Magnetic moments of Co3Pd2BiAs (Fd-3m)

The starting structure is that of Pd5SbAs (Fd-3m), with the Pd on one of its sites replaced by Co, and Sb replaced by Bi.

VASP relaxed the atoms and the lattice in PBE, with PBE PAW potentials (Co, As, Pd, Bi), a 520 eV cutoff, Gaussian smearing of 0.1 eV and 4×4×4 k-points along the computed cell's own vectors. The spins are collinear and spin–orbit coupling is left out, so no moment has an orbital part. An atom's moment is the part within a sphere round it, so the atoms' moments needn't add up to the cell's. In a test, such moments on V to Ni lay typically 0.2 to 0.4 μB from measured ordered moments. In a test, a search of spin orders like the one below ended with antiparallel spins for three in four known antiferromagnets, and with parallel ones for seven in eight ferromagnets.

Computing times, on virtual CPUs of a shared Intel Xeon server
Method | k-points | Work | Runs | Total CPU time
PBE (VASP) | 4×4×4 | 1 cell of 28 atoms, relaxed | 5 | 18 h
A total includes any relaxation, mostly from another method's geometry, and further runs for band edges, spin states, other properties or references, whose cells and meshes can differ.

The PBE formation energy is against the pure elements, each relaxed by the same method, and has no fitted corrections. In a test on known compounds, such values lay typically 0.05 eV per atom from measured enthalpies, and over 0.18 in one case of ten.

The crystal is cubic (Fd-3m). Its 28-atom cell in fractional coordinates:
a, b, c = 8.473, 8.473, 8.473 Å; α, β, γ = 60°, 60°, 60°
Co 0.2734 0.7266 0.2734
Co 0.5234 0.9766 0.9766
Co 0.9766 0.5234 0.5234
Co 0.5234 0.9766 0.5234
Co 0.9766 0.9766 0.5234
Co 0.5234 0.5234 0.9766
Co 0.2734 0.2734 0.7266
Co 0.7266 0.2734 0.2734
Co 0.2734 0.7266 0.7266
Co 0.7266 0.7266 0.2734
Co 0.9766 0.5234 0.9766
Co 0.7266 0.2734 0.7266
As 0.625 0.625 0.625
As 0.125 0.625 0.625
As 0.625 0.125 0.625
As 0.625 0.625 0.125
Pd 0.3655 0.3655 0.3655
Pd 0.3465 0.8845 0.8845
Pd 0.8845 0.3465 0.8845
Pd 0.8845 0.8845 0.3465
Pd 0.3655 0.9035 0.3655
Pd 0.3655 0.3655 0.9035
Pd 0.9035 0.3655 0.3655
Pd 0.8845 0.8845 0.8845
Bi 0.125 0.125 0.125
Bi 0.625 0.125 0.125
Bi 0.125 0.625 0.125
Bi 0.125 0.125 0.625

Spin moments in μB, in the same order of atoms:
PBE: 0.92 0.92 0.92 0.92 0.92 0.92 0.92 0.92 0.92 0.92 0.92 0.92 −0.04 −0.04 −0.04 −0.04 0.01 0.01 0.01 0.01 0.01 0.01 0.01 0.01 −0.02 −0.02 −0.02 −0.02

Net spin moment of the 28-atom cell: PBE gives 10.71 μB
Formation energy: PBE gives 0.114 eV/atom
Volume: PBE gives 15.36 Å³ per atom

In PBE the state given has parallel spins, and no gap or one of under 0.1 eV. Its spins started with sizes of 2.5 μB on Co. The crystal was first relaxed from a start with parallel spins, and two other patterns of signs were then tried at that geometry. The first state is the one given. The nearest other had antiparallel spins that cancel, and lay 26 meV per atom of Co above it. An order that wasn't tried may lie lower. The relaxation kept the symmetry of the atoms and their starting spins. Any distortions of under 0.02 Å were then averaged out.

As the formation energy is positive, the crystal is unstable against its elements in this method.